W7Co (Cmmm)

This crystal was derived from Fe7Ni (Cmmm; itself made from Fe by substitution) by replacing Ni by Co, then replacing Fe by W.

Method
Structure relaxed by PBEsol in the program VASP. Also run on that structure: all-electron LDA (FLEUR). Relaxed separately: the machine-learned potential MACE-MPA-0 and r2SCAN (our DFT code).

Computing times, on virtual CPUs of a shared Intel Xeon (Granite Rapids) server
Method | k-points | One run
PBEsol (VASP) | 8×8×9 | not given
LDA (FLEUR) | 8×8×9 | 15 min on 8 CPUs
r2SCAN (our DFT code) | 8×8×9 | not given
MACE-MPA-0 | n/a | under 1 s on 1 CPU
One run is the wall time to compute the 8-atom cell from scratch, at fixed geometry with those k-points, plus any analysis of its bands, orbitals and charges, which differs between methods.

The density of states is a broadened average over interpolated bands, and can be 20% or more from the value at the Fermi level itself. The spins were started parallel, and another order may lie lower.

Properties
Property | PBEsol | MACE-MPA-0 | r2SCAN | LDA
Formation energy (eV/atom) | 0.122 | 0.123 | 0.108 | n/a
Spin moment per atom (μB) | 0.21 | n/a | 0.28 | 0.17
Volume per atom (Å³) | 15.17 | 15.54 | 15.43 | n/a
Bulk modulus (GPa) | n/a | 306 | n/a | n/a
Density of states at E_F (states/eV per atom) | 0.73 | n/a | 0.49 | 0.81

It has no band gap in PBEsol, and the states at the Fermi level are mainly W d and Co d.

Stability
At 0 K, MACE-MPA-0 finds no imaginary vibration in a supercell of 64 atoms. In PBEsol it is unstable against its elements.

Structure
The crystal is orthorhombic (Cmmm). Its primitive cell in POSCAR format:
W7Co
1.0
3.1201 -4.4124 0
3.1201 4.4124 0
0 0 4.4085
W Co
7 1
Direct
0.7515 0.7515 0
0.246 0.754 0
0.5 0.5 0.5
0 0.5 0.5
0.2485 0.2485 0
0.754 0.246 0
0.5 0 0.5
0 0 0.5